Relaxed structures: SnSi4C5

In SnSi4C5, every Sn atom was replaced by Ti, Ge or Pb. Each began in the structure of SnSi4C5, and the atoms and the lattice relaxed within its symmetry.

SnSi4C5 (I-4), relaxed in r2SCAN:
{"group": "I-4", "cell": {"a": 7.083, "c": 4.496}, "sites": [["C", "2c", 0, 0.5, 0.25], ["C", "8g", 0.1114, 0.7821, 0.7802], ["Si", "8g", 0.0987, 0.305, 0.9972], ["Sn", "2b", 0, 0, 0.5]]}

TiSi4C5 (I-4), relaxed in PBEsol:
{"group": "I-4", "cell": {"a": 6.987, "c": 4.441}, "sites": [["C", "2c", 0, 0.5, 0.25], ["C", "8g", 0.1056, 0.7904, 0.766], ["Si", "8g", 0.0998, 0.3024, 0.9999], ["Ti", "2b", 0, 0, 0.5]]}

GeSi4C5 (I-4), relaxed in r2SCAN:
{"group": "I-4", "cell": {"a": 6.953, "c": 4.399}, "sites": [["C", "2c", 0, 0.5, 0.25], ["C", "8g", 0.104, 0.7937, 0.7603], ["Ge", "2b", 0, 0, 0.5], ["Si", "8g", 0.0994, 0.3017, 0.9993]]}

PbSi4C5 (I-4), relaxed in r2SCAN:
{"group": "I-4", "cell": {"a": 7.136, "c": 4.54}, "sites": [["C", "2c", 0, 0.5, 0.25], ["C", "8g", 0.115, 0.7761, 0.79], ["Pb", "2b", 0, 0, 0.5], ["Si", "8g", 0.0985, 0.3063, 0.9965]]}
